Monoclinic RbKAs2F8 from first principles

RbKAs2F8 was built from KAsF4 (C2) by replacing 50% of the K by Rb in an ordered pattern.

Structure relaxed by PBEsol in our DFT code. Also run on that structure: the hybrid HSE06 (VASP). Relaxed separately: the machine-learned potential SevenNet-l3i5.

Computing times, on virtual CPUs of a shared AMD EPYC server
Method | k-points | One run
PBEsol (our DFT code) | 6×6×4 | 1.7 min on 1 CPU
r2SCAN (our DFT code) | 6×6×4 | 69 s on 1 CPU
M11-L (VASP) | 6×6×4 | not given
DD-RSH-CAM (VASP) | 3×3×2 | not given
HSE06 (VASP) | 3×3×2 | not given
SevenNet-l3i5 | n/a | under 1 s on 1 CPU
One run is the wall time to compute the 12-atom cell from scratch, at fixed geometry with those k-points, plus any analysis of its bands, orbitals and charges, which differs between methods. One run of DD-RSH-CAM (VASP) leaves out the run for its permittivity.

Property | Method and value
Band gap (eV) | PBEsol gives 4.71, HSE06 gives 6.22
Formation energy (eV/atom) | PBEsol gives −2.413, SevenNet-l3i5 gives −2.473
Volume per atom (Å³) | PBEsol gives 18.11, SevenNet-l3i5 gives 19.29
Mean static permittivity | PBEsol gives 7.2
Bulk modulus (GPa) | PBEsol gives 16, SevenNet-l3i5 gives 11
Harmonic-mean electron mass (m_e) | PBEsol gives 1.803

In PBEsol the gap is indirect; the valence edge is mainly F p and As s; the conduction edge is mainly As p. The hybrid DD-RSH-CAM in the program VASP disagrees on the band gap, giving 9.35 eV.

At 0 K, PBEsol finds no imaginary vibration at the zone centre, though SevenNet-l3i5 finds a vibration that is very soft or unstable.

Monoclinic, C2 (No. 5), with a = 12.301 Å, b = 4.623 Å, c = 7.923 Å, β = 105.3°
F 4c (0.0917, 0.462, 0.218), 4c (0.4162, 0.484, 0.304), 4c (0.2688, 0.229, 0.419), 4c (0.2444, 0.251, 0.089)
Rb 2a (0, 0.982, 0)
K 2b (0, 0.501, 1/2)
As 4c (0.2464, 0.008, 0.741)

K has 8 F at 2.76 to 2.94 Å; Rb has 8 F at 2.86 to 3.16 Å; As has 4 F at 1.78 to 1.94 Å.